Relaxed structures: Zr8CN2

Films of Zr8CN2 with (010) faces were cut to different thicknesses. Each has the bulk's composition, and bare surfaces. Indices refer to the conventional cell of the ordered crystal (C2/m). The in-plane lattice was held at the bulk's, and all atoms relaxed.

Zr8CN2 (C2/m), relaxed in r2SCAN+D3(BJ):
{"group": "C2/m", "cell": {"a": 10.344, "b": 7.669, "c": 4.922, "beta": 90.77}, "sites": [["C", "2a", 0, 0, 0], ["N", "4i", 0.1099, 0.5, 0.2531], ["Zr", "4i", 0.1072, 0.5, 0.7518], ["Zr", "4i", 0.1776, 0, 0.7414], ["Zr", "8j", 0.1043, 0.2099, 0.2405]]}

The (010) surface of Zr8CN2 (C2/m), 3.8 Å film, relaxed in r2SCAN:
11
Lattice="4.9524 0.0088 0 -0.147 10.388 0 0 0 16.2206" pbc="T T F"
Zr 3.72 4.156 6.603
Zr 1.085 6.241 6.603
N 1.143 1.012 8.11
Zr 3.824 1.066 8.11
Zr 1.252 3.158 8.11
C -0.074 5.194 8.11
Zr 3.553 7.239 8.11
Zr 0.981 9.331 8.11
N 3.662 9.384 8.11
Zr 3.72 4.156 9.618
Zr 1.085 6.241 9.618

The (010) surface of Zr8CN2 (C2/m), 3.8 Å film, relaxed in PBEsol:
11
Lattice="4.864 -0.0002 0 -0.163 10.284 0 0 0 16.2206" pbc="T T F"
Zr 3.635 4.113 6.608
Zr 1.066 6.171 6.608
N 1.193 1.015 8.11
Zr 3.695 1.044 8.11
Zr 1.215 3.143 8.11
C -0.082 5.142 8.11
Zr 3.486 7.141 8.11
Zr 1.006 9.24 8.11
N 3.508 9.269 8.11
Zr 3.635 4.113 9.613
Zr 1.066 6.171 9.613

The (010) surface of Zr8CN2 (C2/m), 3.8 Å film, relaxed in r2SCAN+D3(BJ):
11
Lattice="4.9217 0.0077 0 -0.1482 10.3445 0 0 0 16.2206" pbc="T T F"
Zr 3.697 4.136 6.597
Zr 1.077 6.216 6.597
N 1.163 1.01 8.11
Zr 3.78 1.063 8.11
Zr 1.247 3.148 8.11
C -0.074 5.172 8.11
Zr 3.527 7.204 8.11
Zr 0.994 9.289 8.11
N 3.611 9.342 8.11
Zr 3.697 4.136 9.624
Zr 1.077 6.216 9.624

The (010) surface of Zr8CN2 (C2/m), 7.7 Å film, relaxed in r2SCAN:
22
Lattice="4.9524 0.0088 0 -0.147 10.388 0 0 0 20.0481" pbc="T T F"
Zr 3.681 4.238 6.458
Zr 1.124 6.159 6.458
C -0.074 5.194 7.96
Zr 1.22 3.23 8.063
Zr 3.586 7.167 8.063
N 1.257 1.073 8.173
N 3.549 9.324 8.173
Zr 3.713 1.061 8.308
Zr 1.092 9.336 8.308
Zr 3.702 4.113 9.595
Zr 1.104 6.284 9.595
Zr 1.177 1.09 10.453
Zr 3.628 9.307 10.453
Zr 1.166 4.142 11.74
Zr 3.639 6.255 11.74
N 3.622 4.13 11.875
N 1.183 6.267 11.875
Zr 3.659 1.973 11.985
Zr 1.146 8.424 11.985
C 0 0 12.088
Zr 1.198 0.965 13.59
Zr 3.607 9.432 13.59

The (010) surface of Zr8CN2 (C2/m), 7.7 Å film, relaxed in PBEsol:
22
Lattice="4.864 -0.0002 0 -0.163 10.284 0 0 0 20.0481" pbc="T T F"
Zr 3.612 4.176 6.506
Zr 1.089 6.108 6.506
C -0.082 5.142 8.019
N 1.231 1.066 8.15
Zr 1.206 3.216 8.081
Zr 3.495 7.068 8.081
N 3.47 9.218 8.15
Zr 3.65 1.048 8.279
Zr 1.051 9.236 8.279
Zr 3.63 4.047 9.625
Zr 1.071 6.237 9.625
Zr 1.153 1.095 10.424
Zr 3.548 9.189 10.424
Zr 1.132 4.094 11.769
Zr 3.569 6.19 11.769
N 3.551 4.076 11.898
N 1.15 6.208 11.898
C 0 0 12.029
Zr 3.576 1.926 11.967
Zr 1.125 8.358 11.967
Zr 1.171 0.966 13.542
Zr 3.53 9.318 13.542

The (010) surface of Zr8CN2 (C2/m), 7.7 Å film, relaxed in r2SCAN+D3(BJ):
22
Lattice="4.9217 0.0077 0 -0.1482 10.3445 0 0 0 20.0481" pbc="T T F"
Zr 3.658 4.211 6.46
Zr 1.115 6.141 6.46
C -0.074 5.172 7.967
Zr 1.216 3.22 8.059
Zr 3.557 7.132 8.059
N 1.249 1.068 8.166
N 3.525 9.284 8.166
Zr 3.691 1.06 8.3
Zr 1.082 9.292 8.3
Zr 3.679 4.091 9.601
Zr 1.094 6.261 9.601
Zr 1.169 1.089 10.447
Zr 3.605 9.263 10.447
Zr 1.156 4.119 11.748
Zr 3.617 6.233 11.748
N 3.599 4.112 11.882
N 1.175 6.241 11.882
Zr 3.631 1.96 11.989
Zr 1.142 8.392 11.989
C 0 0 12.082
Zr 1.189 0.969 13.588
Zr 3.584 9.383 13.588

The (010) surface of Zr8CN2 (C2/m), 11.5 Å film, relaxed in r2SCAN:
33
Lattice="4.9524 0.0088 0 -0.147 10.388 0 0 0 23.8757" pbc="T T F"
Zr 3.712 4.248 6.504
Zr 1.094 6.148 6.504
Zr 1.223 3.231 8.013
Zr 3.582 7.165 8.013
N 1.277 1.074 8.052
C -0.074 5.194 8.06
N 3.529 9.323 8.052
Zr 3.71 1.064 8.2
Zr 1.096 9.332 8.2
Zr 3.691 4.113 9.684
Zr 1.114 6.284 9.684
Zr 1.152 1.091 10.339
Zr 3.653 9.305 10.339
C 0 0 11.938
Zr 3.636 1.843 11.938
N 3.643 4.034 11.938
Zr 1.156 4.107 11.938
Zr 3.649 6.29 11.938
N 1.162 6.363 11.938
Zr 1.169 8.554 11.938
Zr 1.152 1.091 13.536
Zr 3.653 9.305 13.536
Zr 3.691 4.113 14.192
Zr 1.114 6.284 14.192
Zr 3.71 1.064 15.676
Zr 1.096 9.332 15.676
N 1.277 1.074 15.824
C -0.074 5.194 15.816
N 3.529 9.323 15.824
Zr 1.223 3.231 15.863
Zr 3.582 7.165 15.863
Zr 3.712 4.248 17.371
Zr 1.094 6.148 17.371

The (010) surface of Zr8CN2 (C2/m), 11.5 Å film, relaxed in PBEsol:
33
Lattice="4.864 -0.0002 0 -0.163 10.284 0 0 0 23.8757" pbc="T T F"
Zr 3.637 4.191 6.549
Zr 1.064 6.093 6.549
Zr 1.208 3.216 8.046
Zr 3.493 7.068 8.046
N 1.245 1.067 8.06
C -0.082 5.142 8.111
N 3.456 9.217 8.06
Zr 3.65 1.049 8.197
Zr 1.051 9.235 8.197
Zr 3.618 4.049 9.707
Zr 1.083 6.235 9.707
Zr 1.136 1.089 10.342
Zr 3.565 9.195 10.342
C 0 0 11.938
Zr 3.559 1.816 11.938
N 3.562 3.994 11.938
Zr 1.128 4.056 11.938
Zr 3.573 6.228 11.938
N 1.139 6.29 11.938
Zr 1.142 8.468 11.938
Zr 1.136 1.089 13.533
Zr 3.565 9.195 13.533
Zr 3.618 4.049 14.169
Zr 1.083 6.235 14.169
Zr 3.65 1.049 15.679
Zr 1.051 9.235 15.679
N 1.245 1.067 15.816
Zr 1.208 3.216 15.83
C -0.082 5.142 15.765
Zr 3.493 7.068 15.83
N 3.456 9.217 15.816
Zr 3.637 4.191 17.326
Zr 1.064 6.093 17.326

The (010) surface of Zr8CN2 (C2/m), 11.5 Å film, relaxed in r2SCAN+D3(BJ):
33
Lattice="4.9217 0.0077 0 -0.1482 10.3445 0 0 0 23.8757" pbc="T T F"
Zr 3.685 4.223 6.51
Zr 1.089 6.129 6.51
Zr 1.219 3.223 8.021
Zr 3.554 7.13 8.021
N 1.267 1.07 8.055
C -0.074 5.172 8.067
N 3.506 9.282 8.055
Zr 3.688 1.064 8.203
Zr 1.086 9.288 8.203
Zr 3.667 4.091 9.69
Zr 1.107 6.261 9.69
Zr 1.147 1.091 10.342
Zr 3.626 9.261 10.342
C 0 0 11.938
Zr 3.609 1.834 11.938
N 3.616 4.018 11.938
Zr 1.149 4.084 11.938
N 1.157 6.334 11.938
Zr 3.625 6.268 11.938
Zr 1.165 8.518 11.938
Zr 1.147 1.091 13.533
Zr 3.626 9.261 13.533
Zr 3.667 4.091 14.185
Zr 1.107 6.261 14.185
Zr 3.688 1.064 15.673
Zr 1.086 9.288 15.673
N 1.267 1.07 15.82
C -0.074 5.172 15.809
N 3.506 9.282 15.82
Zr 1.219 3.223 15.854
Zr 3.554 7.13 15.854
Zr 3.685 4.223 17.365
Zr 1.089 6.129 17.365
